Relaxed structures: MgCd4ZnTe6

In MgCd4ZnTe6, one Cd atom in 12 (site 4 of 4) was replaced by Al, In or Sb. All runs used one cell of 36 atoms, in which the atoms and the lattice relaxed.

MgCd4ZnTe6 (Cm), relaxed in PBE:
{"group": "Cm", "cell": {"a": 15.301, "b": 4.612, "c": 13.065, "beta": 115.25}, "sites": [["Cd", "2a", 0.0008, 0, 0.9982], ["Cd", "2a", 0.165, 0.5, 0.8254], ["Cd", "2a", 0.166, 0.5, 0.3398], ["Cd", "2a", 0.3351, 0, 0.1723], ["Mg", "2a", 0.3342, 0, 0.663], ["Te", "2a", 0.0015, 0.5, 0.1265], ["Te", "2a", 0.1592, 0, 0.4651], ["Te", "2a", 0.1694, 0, 0.9573], ["Te", "2a", 0.3352, 0.5, 0.7856], ["Te", "2a", 0.3384, 0.5, 0.3039], ["Te", "2a", 0.4967, 0, 0.6122], ["Zn", "2a", 0.4986, 0.5, 0.5006]]}

Al substituting for Cd (site 4 of 4) in MgCd4ZnTe6 (Cm), 1 in 12, relaxed in PBE:
36
Lattice="7.6457 -6.9244 -0.0057 -7.6457 -6.9244 0.0057 5.5693 0 -11.8048" pbc="T T T"
Cd 5.596 -9.228 -11.78
Cd 5.596 -4.621 -11.78
Te 10.312 -6.924 -11.438
Te 2.785 -9.21 -11.302
Te 2.785 -4.639 -11.302
Cd 2.094 -11.521 -9.755
Cd 2.094 -2.328 -9.755
Cd 2.043 -6.924 -9.745
Te 6.913 -9.228 -9.266
Te -0.793 -6.924 -9.287
Te 6.913 -4.62 -9.266
Mg 6.21 -11.538 -7.832
Mg 6.216 -6.924 -7.825
Mg 6.21 -2.311 -7.832
Te 3.453 -11.53 -7.208
Te 3.443 -6.924 -7.232
Te 3.453 -2.318 -7.208
Zn 2.777 -9.211 -5.922
Zn -4.813 -6.924 -5.904
Zn 2.777 -4.637 -5.922
Te 0.121 -9.254 -5.476
Te 7.807 -6.924 -5.499
Te 0.121 -4.594 -5.476
Cd 6.979 -9.198 -4.003
Cd -0.638 -6.924 -4.031
Cd 6.979 -4.651 -4.003
Te -3.467 -6.924 -3.561
Te 4.11 -9.12 -3.514
Te 4.11 -4.728 -3.514
Cd 3.494 -11.537 -2.013
Al 3.498 -6.924 -2.046
Cd 3.494 -2.312 -2.013
Te 0.689 -11.535 -1.495
Te 0.851 -6.924 -1.534
Te 0.689 -2.314 -1.495
Cd 7.601 -6.924 -0.021

In substituting for Cd (site 4 of 4) in MgCd4ZnTe6 (Cm), 1 in 12, relaxed in PBE:
36
Lattice="7.6784 -6.9284 0.0061 -7.6784 -6.9284 -0.0061 5.5748 0 -11.881" pbc="T T T"
Cd 5.531 -9.253 -11.844
Cd -2.083 -6.928 -11.848
Cd 5.531 -4.604 -11.844
Te 2.719 -9.245 -11.377
Te 2.719 -4.612 -11.377
Te 10.468 -6.928 -11.271
Cd 2.063 -11.527 -9.769
Cd 2.077 -6.928 -9.811
Cd 2.063 -2.329 -9.769
Te 6.902 -9.239 -9.338
Te -0.75 -6.928 -9.326
Te 6.902 -4.618 -9.338
Mg 6.242 -11.545 -7.872
Mg 6.247 -6.928 -7.878
Mg 6.242 -2.312 -7.872
Te 3.468 -11.547 -7.266
Te 3.475 -6.928 -7.292
Te 3.468 -2.31 -7.266
Zn 2.805 -9.233 -5.986
Zn -4.874 -6.928 -5.954
Zn 2.805 -4.624 -5.986
Te 0.151 -9.23 -5.537
Te 7.821 -6.928 -5.531
Te 0.151 -4.626 -5.537
Cd -0.69 -6.928 -4.06
Cd -0.625 -11.542 -4.046
Cd -0.625 -2.315 -4.046
Te 4.194 -9.293 -3.673
Te 4.194 -4.564 -3.673
Te -3.528 -6.928 -3.617
Cd 3.487 -11.556 -2.034
In 3.526 -6.928 -2.018
Cd 3.487 -2.301 -2.034
Te 0.677 -11.545 -1.504
Te 0.615 -6.928 -1.505
Te 0.677 -2.311 -1.504

Sb substituting for Cd (site 4 of 4) in MgCd4ZnTe6 (Cm), 1 in 12, spin-polarized, relaxed in PBE:
36
Lattice="7.6564 -6.9275 -0.009 -7.6564 -6.9275 0.009 5.5822 0 -11.9477" pbc="T T T"
Cd -2.103 -6.927 -11.872
Te 2.72 -9.244 -11.438
Te 2.72 -4.611 -11.438
Te 10.453 -6.927 -11.168
Cd 2.081 -6.927 -9.876
Cd 2.009 -11.478 -9.786
Cd 2.009 -2.377 -9.786
Te 6.84 -9.252 -9.395
Te -0.733 -6.927 -9.364
Te 6.84 -4.603 -9.395
Mg 6.213 -11.557 -7.919
Mg 6.252 -6.927 -7.931
Mg 6.213 -2.298 -7.919
Te 3.44 -11.553 -7.303
Te 3.473 -6.927 -7.346
Te 3.44 -2.302 -7.303
Zn 2.758 -9.228 -6.067
Zn 2.758 -4.627 -6.067
Zn -4.868 -6.927 -5.946
Te 0.137 -9.19 -5.563
Te 7.788 -6.927 -5.554
Te 0.137 -4.665 -5.563
Cd -0.601 -11.511 -4.082
Cd -0.601 -2.344 -4.082
Cd -0.623 -6.927 -3.942
Te 4.191 -9.425 -3.783
Te 4.191 -4.43 -3.783
Te -3.498 -6.927 -3.615
Sb 4.158 -6.927 -2.176
Cd 3.41 -11.6 -2.017
Cd 3.41 -2.255 -2.017
Te 0.612 -11.542 -1.496
Te 0.824 -6.927 -1.509
Te 0.612 -2.313 -1.496
Cd -0.049 -9.164 -0.017
Cd -0.049 -4.69 -0.017
